Relaxed structures: RuCo2NiAl4

In RuCo2NiAl4, a fraction x of the Ni atoms was replaced by Pt. Every composition used one cell of 16 atoms with 2 of these sites, and the atoms and the lattice relaxed.

RuCo2NiAl4 (P4/mmm), spin-polarized, relaxed in LDA (our DFT code):
{"group": "P4/mmm", "cell": {"a": 5.671, "c": 2.885}, "sites": [["Al", "4j", 0.2485, 0.2485, 0], ["Co", "2e", 0, 0.5, 0.5], ["Ni", "1b", 0, 0, 0.5], ["Ru", "1d", 0.5, 0.5, 0.5]]}

RuCo2NiAl4 (P4/mmm), spin-polarized, relaxed in HSE06 (our DFT code) (doubtful):
{"group": "P4/mmm", "cell": {"a": 5.769, "c": 2.955}, "sites": [["Al", "4j", 0.2493, 0.2493, 0], ["Co", "2e", 0, 0.5, 0.5], ["Ni", "1b", 0, 0, 0.5], ["Ru", "1d", 0.5, 0.5, 0.5]]}

Ru2Co4NiPtAl8 (I4/mmm), relaxed in LDA (our DFT code):
{"group": "I4/mmm", "cell": {"a": 8.08, "c": 5.847}, "sites": [["Al", "16n", 0, 0.253, 0.2434], ["Co", "8h", 0.249, 0.249, 0.5], ["Ni", "2a", 0, 0, 0], ["Pt", "2b", 0, 0, 0.5], ["Ru", "4c", 0, 0.5, 0]]}

Ru2Co4NiPtAl8 (I4/mmm), relaxed in r2SCAN (our DFT code):
{"group": "I4/mmm", "cell": {"a": 8.18, "c": 5.883}, "sites": [["Al", "16n", 0, 0.2536, 0.244], ["Co", "8h", 0.2492, 0.2492, 0.5], ["Ni", "2a", 0, 0, 0], ["Pt", "2b", 0, 0, 0.5], ["Ru", "4c", 0, 0.5, 0]]}

Ru2Co4NiPtAl8 (I4/mmm), relaxed in HSE06 (our DFT code):
{"group": "I4/mmm", "cell": {"a": 8.181, "c": 5.838}, "sites": [["Al", "16n", 0, 0.2547, 0.2558], ["Co", "8h", 0.2487, 0.2487, 0], ["Ni", "2b", 0, 0, 0.5], ["Pt", "2a", 0, 0, 0], ["Ru", "4c", 0, 0.5, 0]]}

RuCo2PtAl4 (P4/mmm), relaxed in PBEsol (VASP):
{"group": "P4/mmm", "cell": {"a": 5.783, "c": 3.006}, "sites": [["Al", "4j", 0.2568, 0.2568, 0], ["Co", "2e", 0, 0.5, 0.5], ["Pt", "1b", 0, 0, 0.5], ["Ru", "1d", 0.5, 0.5, 0.5]]}

RuCo2PtAl4 (P4/mmm), relaxed in LDA (our DFT code):
{"group": "P4/mmm", "cell": {"a": 5.731, "c": 2.982}, "sites": [["Al", "4j", 0.2569, 0.2569, 0], ["Co", "2e", 0, 0.5, 0.5], ["Pt", "1b", 0, 0, 0.5], ["Ru", "1d", 0.5, 0.5, 0.5]]}

RuCo2PtAl4 (P4/mmm), relaxed in r2SCAN (our DFT code):
{"group": "P4/mmm", "cell": {"a": 5.794, "c": 3.005}, "sites": [["Al", "4j", 0.257, 0.257, 0], ["Co", "2e", 0, 0.5, 0.5], ["Pt", "1b", 0, 0, 0.5], ["Ru", "1d", 0.5, 0.5, 0.5]]}

RuCo2PtAl4 (P4/mmm), relaxed in HSE06 (our DFT code):
{"group": "P4/mmm", "cell": {"a": 5.779, "c": 2.996}, "sites": [["Al", "4j", 0.2579, 0.2579, 0], ["Co", "2e", 0, 0.5, 0.5], ["Pt", "1b", 0, 0, 0.5], ["Ru", "1d", 0.5, 0.5, 0.5]]}
